Computed properties of Al3PAs2 (C2221)

Al3PAs2 was derived from In3PAs2 (I-4m2; itself made from InAs by substitution) by replacing In by Al, then rearranging the P and As atoms into a pattern of space group C2221.

Method
PBE: plane-wave DFT (GPAW), gave the structure
HSE06: hybrid DFT (VASP), at the PBE geometry
PET-OMat-S: machine-learned potential, relaxed for itself
SCAN: meta-GGA DFT (VASP), at the PBE geometry

Computing times, on virtual CPUs of a shared server
Method | k-points | One run
PBE (GPAW) | 5×5×5 | 2.1 min on 2 CPUs
SCAN (VASP) | 5×5×5 | not given
HSE06 (VASP) | 3×3×3 | not given
PET-OMat-S | n/a | under 1 s on 1 CPU
One run is the wall time to compute the 12-atom cell from scratch, at fixed geometry with those k-points, plus any analysis of its bands, orbitals and charges, which differs between methods.

The formation energy's elemental references include orthorhombic P.

Properties
Band gap (eV): PBE gives 1.49, HSE06 gives 2.17, SCAN gives 1.79
Formation energy (eV/atom): PBE gives −0.532, PET-OMat-S gives −0.527
Volume per atom (Å³): PBE gives 22.65, PET-OMat-S gives 22.60
Bulk modulus (GPa): PET-OMat-S gives 72
Harmonic-mean hole mass (m_e): PBE gives 0.27

In PBE the gap is direct in this ordered cell; the valence edge is mainly As p and P p; the conduction edge is mainly Al p and As s.

Stability
At 0 K, PET-OMat-S finds no imaginary vibration in a supercell of 48 atoms.

Structure
data_Al3PAs2
_symmetry_space_group_name_H-M 'C2221'
_symmetry_Int_Tables_number 20
_cell_length_a 5.66
_cell_length_b 16.97
_cell_length_c 5.659
_cell_angle_alpha 90
_cell_angle_beta 90
_cell_angle_gamma 90
loop_
_atom_site_label
_atom_site_fract_x
_atom_site_fract_y
_atom_site_fract_z
P1 0 0.4183 0.25
As1 0 0.0829 0.25
As2 0 0.749 0.25
Al1 0.2449 0.3354 0.0089
Al2 0.2597 0 0